Relaxed structures: La2NiZnSb4

One point defect at a time was put into La2NiZnSb4: Sb-on-Ni antisite; Zn vacancy; Zn-on-Sb antisite (site 2 of 3). The perfect cell has 32 atoms. Its lattice was held, and the atoms relaxed.

La2NiZnSb4 (P-4m2), relaxed in PBE:
{"group": "P-4m2", "cell": {"a": 4.375, "c": 10.564}, "sites": [["La", "2g", 0, 0.5, 0.7515], ["Ni", "1d", 0, 0, 0.5], ["Sb", "1a", 0, 0, 0], ["Sb", "1b", 0.5, 0.5, 0], ["Sb", "2g", 0, 0.5, 0.3505], ["Zn", "1c", 0.5, 0.5, 0.5]]}

A neutral Sb-on-Ni antisite in La2NiZnSb4 (P-4m2), 32-atom cell, relaxed in PBE:
{"group": "I-4m2", "cell": {"a": 8.751, "c": 21.128}, "sites": [["La", "8i", 0, 0.237, 0.6302], ["La", "8i", 0, 0.2516, 0.1295], ["Ni", "2b", 0, 0, 0.5], ["Ni", "4f", 0, 0.5, 0.5027], ["Sb", "2a", 0, 0, 0], ["Sb", "2c", 0, 0.5, 0.25], ["Sb", "2d", 0, 0.5, 0.75], ["Sb", "4e", 0, 0, 0.2476], ["Sb", "8h", 0.2497, 0.2503, 0.75], ["Sb", "8i", 0, 0.2537, 0.4246], ["Sb", "8i", 0, 0.2743, 0.9141], ["Zn", "8g", 0.2445, 0.2445, 0.5]]}

A neutral Zn vacancy in La2NiZnSb4 (P-4m2), 32-atom cell, relaxed in PBE:
{"group": "I-4m2", "cell": {"a": 8.751, "c": 21.128}, "sites": [["La", "8i", 0, 0.2441, 0.6246], ["La", "8i", 0, 0.2522, 0.1275], ["Ni", "8h", 0.2428, 0.2572, 0.75], ["Sb", "2a", 0, 0, 0], ["Sb", "2b", 0, 0, 0.5], ["Sb", "4f", 0, 0.5, 0.0007], ["Sb", "8g", 0.2498, 0.2498, 0.5], ["Sb", "8i", 0, 0.2527, 0.8268], ["Sb", "8i", 0, 0.2617, 0.3123], ["Zn", "2d", 0, 0.5, 0.75], ["Zn", "4e", 0, 0, 0.2498]]}

A neutral Zn-on-Sb antisite (site 2 of 3) in La2NiZnSb4 (P-4m2), 32-atom cell, relaxed in PBE:
{"group": "I-4m2", "cell": {"a": 8.751, "c": 21.128}, "sites": [["La", "8i", 0, 0.2484, 0.3782], ["La", "8i", 0, 0.2579, 0.8725], ["Ni", "2c", 0, 0.5, 0.25], ["Ni", "2d", 0, 0.5, 0.75], ["Ni", "4e", 0, 0, 0.2464], ["Sb", "2b", 0, 0, 0.5], ["Sb", "4f", 0, 0.5, 0.5014], ["Sb", "8g", 0.2417, 0.2417, 0], ["Sb", "8i", 0, 0.2454, 0.6791], ["Sb", "8i", 0, 0.2507, 0.1708], ["Zn", "2a", 0, 0, 0], ["Zn", "8h", 0.2395, 0.2605, 0.25]]}
